Trigonal InAlSe3 from first principles

This crystal was derived from InAlO3 (R3c; itself made from In2O3 by substitution) by replacing O by Se.

VASP relaxed the cell in PBE, with PBE PAW potentials (Al, Se, In_d), a 520 eV cutoff, Gaussian smearing of 0.02 eV. A copy was also relaxed with the machine-learned potential MACE-MPA-0.

Computing times, on virtual CPUs of a shared server
Method | k-points | One run
PBE (VASP) | 5×5×5 | 4.5 min on 1 CPU
MACE-MPA-0 | n/a | under 1 s on 1 CPU
One run is the wall time to compute the 10-atom cell from scratch, at fixed geometry with those k-points, plus any analysis of its bands, orbitals and charges, which differs between methods.

Property | PBE | MACE-MPA-0
Formation energy (eV/atom) | −0.601 | −0.586
Volume per atom (Å³) | 23.62 | 23.37
Bulk modulus (GPa) | n/a | 61

It has no band gap in PBE.

At 0 K, MACE-MPA-0 finds no imaginary vibration in a supercell of 80 atoms.

{"space_group": "R3c (No. 161, hexagonal axes)", "abc_angstrom": [6.737, 6.737, 18.033], "angles": [90, 90, 120], "sites": [["Se", "18b", 0.3521, 0.0487, 0.0805], ["Al", "6a", 0, 0, 0.1508], ["In", "6a", 0, 0, 0.3579]]}

Al has 6 Se at 2.56 to 2.67 Å; In has 6 Se at 2.71 to 2.84 Å.